Relaxed structures: CsTlTaCl6

Biaxial strain was applied to CsTlTaCl6 in the (0001) plane. Positive strain is tensile. Indices refer to the conventional cell of the ordered crystal (P3m1). The atoms and the rest of the lattice relaxed, so that the only stress is the imposed one.

CsTlTaCl6 (P3m1), relaxed in r2SCAN-L (VASP):
{"group": "P3m1", "cell": {"a": 7.064, "c": 5.899}, "sites": [["Cl", "3d", 0.01, 0.505, 0.2392], ["Cl", "3d", 0.1703, 0.3406, 0.7776], ["Cs", "1c", "2/3", "1/3", 0.7326], ["Ta", "1b", "1/3", "2/3", 0.0076], ["Tl", "1a", 0, 0, 0.2095]]}

CsTlTaCl6 (P3m1), -3% biaxial strain in the (0001) plane, relaxed in r2SCAN (VASP):
{"group": "P3m1", "cell": {"a": 6.896, "c": 6.103}, "sites": [["Cl", "3d", 0.0054, 0.5027, 0.2347], ["Cl", "3d", 0.1681, 0.3362, 0.7838], ["Cs", "1c", "2/3", "1/3", 0.7261], ["Ta", "1b", "1/3", "2/3", 0.008], ["Tl", "1a", 0, 0, 0.2104]]}

CsTlTaCl6 (P3m1), -3% biaxial strain in the (0001) plane, relaxed in PBEsol (Quantum ESPRESSO):
{"group": "P3m1", "cell": {"a": 6.793, "c": 6.07}, "sites": [["Cl", "3d", 0.0017, 0.5008, 0.2353], ["Cl", "3d", 0.1669, 0.3337, 0.785], ["Cs", "1c", "2/3", "1/3", 0.729], ["Ta", "1b", "1/3", "2/3", 0.0104], ["Tl", "1a", 0, 0, 0.1999]]}

CsTlTaCl6 (P3m1), -3% biaxial strain in the (0001) plane, relaxed in r2SCAN-L (VASP):
{"group": "P3m1", "cell": {"a": 6.851, "c": 6.02}, "sites": [["Cl", "3d", 0.0041, 0.502, 0.2367], ["Cl", "3d", 0.1672, 0.3343, 0.7782], ["Cs", "1c", "2/3", "1/3", 0.7256], ["Ta", "1b", "1/3", "2/3", 0.0055], ["Tl", "1a", 0, 0, 0.2242]]}

CsTlTaCl6 (P3m1), -1.5% biaxial strain in the (0001) plane, relaxed in r2SCAN (VASP):
{"group": "P3m1", "cell": {"a": 7.003, "c": 6.048}, "sites": [["Cl", "3d", 0.0086, 0.5043, 0.2362], ["Cl", "3d", 0.1699, 0.3397, 0.7839], ["Cs", "1c", "2/3", "1/3", 0.7269], ["Ta", "1b", "1/3", "2/3", 0.0099], ["Tl", "1a", 0, 0, 0.2031]]}

CsTlTaCl6 (P3m1), -1.5% biaxial strain in the (0001) plane, relaxed in PBEsol (Quantum ESPRESSO):
{"group": "P3m1", "cell": {"a": 6.898, "c": 6.016}, "sites": [["Cl", "3d", 0.0055, 0.5027, 0.2371], ["Cl", "3d", 0.1687, 0.3373, 0.7847], ["Cs", "1c", "2/3", "1/3", 0.7309], ["Ta", "1b", "1/3", "2/3", 0.0118], ["Tl", "1a", 0, 0, 0.192]]}

CsTlTaCl6 (P3m1), -1.5% biaxial strain in the (0001) plane, relaxed in r2SCAN-L (VASP):
{"group": "P3m1", "cell": {"a": 6.957, "c": 5.96}, "sites": [["Cl", "3d", 0.0069, 0.5035, 0.2378], ["Cl", "3d", 0.1688, 0.3376, 0.7777], ["Cs", "1c", "2/3", "1/3", 0.7296], ["Ta", "1b", "1/3", "2/3", 0.0065], ["Tl", "1a", 0, 0, 0.2175]]}

CsTlTaCl6 (P3m1), +1.5% biaxial strain in the (0001) plane, relaxed in r2SCAN (VASP):
{"group": "P3m1", "cell": {"a": 7.216, "c": 5.954}, "sites": [["Cl", "3d", 0.0156, 0.5078, 0.2392], ["Cl", "3d", 0.1735, 0.3471, 0.7836], ["Cs", "1c", "2/3", "1/3", 0.7334], ["Ta", "1b", "1/3", "2/3", 0.0128], ["Tl", "1a", 0, 0, 0.1855]]}

CsTlTaCl6 (P3m1), +1.5% biaxial strain in the (0001) plane, relaxed in PBEsol (Quantum ESPRESSO):
{"group": "P3m1", "cell": {"a": 7.108, "c": 5.923}, "sites": [["Cl", "3d", 0.0126, 0.5063, 0.2401], ["Cl", "3d", 0.1725, 0.345, 0.7842], ["Cs", "1c", "2/3", "1/3", 0.7379], ["Ta", "1b", "1/3", "2/3", 0.0147], ["Tl", "1a", 0, 0, 0.1748]]}

CsTlTaCl6 (P3m1), +1.5% biaxial strain in the (0001) plane, relaxed in r2SCAN-L (VASP):
{"group": "P3m1", "cell": {"a": 7.169, "c": 5.865}, "sites": [["Cl", "3d", 0.0134, 0.5067, 0.2401], ["Cl", "3d", 0.172, 0.3441, 0.7783], ["Cs", "1c", "2/3", "1/3", 0.7348], ["Ta", "1b", "1/3", "2/3", 0.0091], ["Tl", "1a", 0, 0, 0.2008]]}

CsTlTaCl6 (P3m1), +3% biaxial strain in the (0001) plane, relaxed in r2SCAN (VASP):
{"group": "P3m1", "cell": {"a": 7.323, "c": 5.919}, "sites": [["Cl", "3d", 0.0191, 0.5096, 0.2406], ["Cl", "3d", 0.1754, 0.3509, 0.7839], ["Cs", "1c", "2/3", "1/3", 0.7357], ["Ta", "1b", "1/3", "2/3", 0.0146], ["Tl", "1a", 0, 0, 0.1761]]}

CsTlTaCl6 (P3m1), +3% biaxial strain in the (0001) plane, relaxed in PBEsol (Quantum ESPRESSO):
{"group": "P3m1", "cell": {"a": 7.213, "c": 5.889}, "sites": [["Cl", "3d", 0.0162, 0.5081, 0.2415], ["Cl", "3d", 0.1745, 0.349, 0.7843], ["Cs", "1c", "2/3", "1/3", 0.7408], ["Ta", "1b", "1/3", "2/3", 0.0165], ["Tl", "1a", 0, 0, 0.1651]]}

CsTlTaCl6 (P3m1), +3% biaxial strain in the (0001) plane, relaxed in r2SCAN-L (VASP):
{"group": "P3m1", "cell": {"a": 7.275, "c": 5.824}, "sites": [["Cl", "3d", 0.0169, 0.5085, 0.2419], ["Cl", "3d", 0.174, 0.348, 0.7785], ["Cs", "1c", "2/3", "1/3", 0.7368], ["Ta", "1b", "1/3", "2/3", 0.0109], ["Tl", "1a", 0, 0, 0.1912]]}

CsTlTaCl6 (P3m1), +3% biaxial strain in the (0001) plane, other dimensions held, relaxed in r2SCAN (VASP):
{"group": "P3m1", "cell": {"a": 7.323, "c": 5.994}, "sites": [["Cl", "3d", 0.0192, 0.5096, 0.2391], ["Cl", "3d", 0.1757, 0.3514, 0.7869], ["Cs", "1c", "2/3", "1/3", 0.7342], ["Ta", "1b", "1/3", "2/3", 0.016], ["Tl", "1a", 0, 0, 0.1717]]}

CsTlTaCl6 (P3m1), +3% biaxial strain in the (0001) plane, other dimensions held, relaxed in PBEsol (Quantum ESPRESSO):
{"group": "P3m1", "cell": {"a": 7.213, "c": 5.964}, "sites": [["Cl", "3d", 0.0162, 0.5081, 0.2396], ["Cl", "3d", 0.1747, 0.3494, 0.7872], ["Cs", "1c", "2/3", "1/3", 0.74], ["Ta", "1b", "1/3", "2/3", 0.0176], ["Tl", "1a", 0, 0, 0.1618]]}

CsTlTaCl6 (P3m1), +3% biaxial strain in the (0001) plane, other dimensions held, relaxed in r2SCAN-L (VASP):
{"group": "P3m1", "cell": {"a": 7.275, "c": 5.899}, "sites": [["Cl", "3d", 0.017, 0.5085, 0.2406], ["Cl", "3d", 0.1743, 0.3487, 0.7813], ["Cs", "1c", "2/3", "1/3", 0.7357], ["Ta", "1b", "1/3", "2/3", 0.0123], ["Tl", "1a", 0, 0, 0.1864]]}
